Relaxed structures: PdIn

Films of PdIn with (001) faces were cut to different thicknesses. Each has the bulk's composition, and bare surfaces. The in-plane lattice was held at the bulk's, and all atoms relaxed.

PdIn (P213), relaxed in r2SCAN:
{"group": "P2_13", "cell": {"a": 5.228}, "sites": [["In", "4a", 0.0924, 0.5924, 0.9076], ["Pd", "4a", 0.1035, 0.1035, 0.1035]]}

PdIn (P213), relaxed in PBEsol:
{"group": "P2_13", "cell": {"a": 5.193}, "sites": [["In", "4a", 0.0926, 0.5926, 0.9074], ["Pd", "4a", 0.1035, 0.1035, 0.1035]]}

PdIn (P213), relaxed in r2SCAN+D3(BJ)-ATM:
{"group": "P2_13", "cell": {"a": 5.209}, "sites": [["In", "4a", 0.0925, 0.5925, 0.9075], ["Pd", "4a", 0.1032, 0.1032, 0.1032]]}

The (001) surface of PdIn (P213), 5.2 Å film, relaxed in r2SCAN:
8
Lattice="5.2284 0 0 0 5.2284 0 0 0 16.6718" pbc="T T F"
In 3.232 3.025 6.593
Pd 0.599 2.161 6.899
In 0.532 4.789 7.209
Pd 3.116 0.481 7.517
Pd 2.113 3.095 9.155
In 4.696 2.175 9.463
Pd 4.629 4.775 9.773
In 1.996 0.411 10.078

The (001) surface of PdIn (P213), 5.2 Å film, relaxed in PBEsol:
8
Lattice="5.1929 0 0 0 5.1929 0 0 0 16.6718" pbc="T T F"
In 3.228 3.014 6.6
Pd 0.617 2.136 6.903
In 0.53 4.748 7.229
Pd 3.098 0.488 7.533
Pd 2.095 3.084 9.139
In 4.663 2.152 9.443
Pd 4.575 4.733 9.769
In 1.965 0.417 10.072

The (001) surface of PdIn (P213), 5.2 Å film, relaxed in r2SCAN+D3(BJ)-ATM:
8
Lattice="5.2093 0 0 0 5.2093 0 0 0 16.6718" pbc="T T F"
In 3.219 3.019 6.584
Pd 0.596 2.149 6.888
In 0.529 4.768 7.22
Pd 3.105 0.484 7.524
Pd 2.104 3.088 9.147
In 4.68 2.163 9.452
Pd 4.613 4.753 9.784
In 1.99 0.414 10.088

The (001) surface of PdIn (P213), 7.8 Å film, relaxed in r2SCAN:
12
Lattice="5.2284 0 0 0 5.2284 0 0 0 19.2683" pbc="T T F"
In 3.199 3.098 6.574
Pd 0.59 2.176 6.783
In 0.487 4.804 7.345
Pd 3.118 0.534 7.538
In 4.661 2.111 9.236
Pd 2.042 3.179 9.164
In 2.046 0.503 10.033
Pd 4.656 4.664 10.104
Pd 0.503 2.08 11.73
In 3.102 3.038 11.923
Pd 3.204 0.438 12.486
In 0.585 4.745 12.695

The (001) surface of PdIn (P213), 7.8 Å film, relaxed in PBEsol:
12
Lattice="5.1929 0 0 0 5.1929 0 0 0 19.2683" pbc="T T F"
In 3.192 3.054 6.593
Pd 0.609 2.133 6.809
In 0.477 4.747 7.362
Pd 3.09 0.506 7.554
In 4.615 2.087 9.236
Pd 2.018 3.164 9.168
In 2.019 0.51 10.032
Pd 4.614 4.626 10.1
Pd 0.494 2.09 11.714
In 3.073 3.043 11.906
Pd 3.206 0.464 12.459
In 0.595 4.735 12.676

The (001) surface of PdIn (P213), 7.8 Å film, relaxed in r2SCAN+D3(BJ)-ATM:
12
Lattice="5.2093 0 0 0 5.2093 0 0 0 19.2683" pbc="T T F"
In 3.187 3.088 6.573
Pd 0.589 2.162 6.783
In 0.484 4.781 7.353
Pd 3.104 0.531 7.543
In 4.644 2.101 9.234
Pd 2.036 3.168 9.166
In 2.039 0.503 10.035
Pd 4.641 4.646 10.103
Pd 0.499 2.073 11.725
In 3.088 3.033 11.915
Pd 3.194 0.442 12.485
In 0.583 4.726 12.695

The (001) surface of PdIn (P213), 10.4 Å film, relaxed in r2SCAN:
16
Lattice="5.2284 0 0 0 5.2284 0 0 0 21.8648" pbc="T T F"
In 3.272 3.052 6.582
Pd 0.659 2.175 6.766
In 0.56 4.811 7.309
Pd 3.185 0.491 7.563
Pd 2.082 3.165 9.139
In 4.741 2.086 9.231
In 2.123 0.484 10.093
Pd 4.69 4.651 10.099
Pd 0.538 2.037 11.766
In 3.106 3.098 11.771
In 0.487 4.7 12.634
Pd 3.146 0.55 12.725
Pd 2.043 3.105 14.301
In 4.669 2.197 14.555
Pd 4.569 4.789 15.099
In 1.956 0.438 15.282

The (001) surface of PdIn (P213), 10.4 Å film, relaxed in PBEsol:
16
Lattice="5.1929 0 0 0 5.1929 0 0 0 21.8648" pbc="T T F"
In 3.271 3.031 6.611
Pd 0.682 2.146 6.799
In 0.556 4.766 7.342
Pd 3.164 0.484 7.588
Pd 2.071 3.154 9.146
In 4.709 2.074 9.241
In 2.106 0.493 10.1
Pd 4.657 4.625 10.102
Pd 0.536 2.028 11.763
In 3.087 3.089 11.765
In 0.484 4.671 12.623
Pd 3.122 0.557 12.719
Pd 2.029 3.08 14.277
In 4.637 2.17 14.523
Pd 4.511 4.742 15.065
In 1.922 0.434 15.254

The (001) surface of PdIn (P213), 10.4 Å film, relaxed in r2SCAN+D3(BJ)-ATM:
16
Lattice="5.2093 0 0 0 5.2093 0 0 0 21.8648" pbc="T T F"
In 3.257 3.047 6.588
Pd 0.655 2.161 6.771
In 0.553 4.788 7.326
Pd 3.169 0.491 7.572
Pd 2.074 3.152 9.144
In 4.722 2.078 9.234
In 2.114 0.484 10.097
Pd 4.675 4.636 10.102
Pd 0.535 2.031 11.763
In 3.095 3.088 11.768
In 0.488 4.683 12.63
Pd 3.135 0.548 12.721
Pd 2.041 3.096 14.293
In 4.657 2.183 14.539
Pd 4.554 4.766 15.094
In 1.952 0.442 15.277
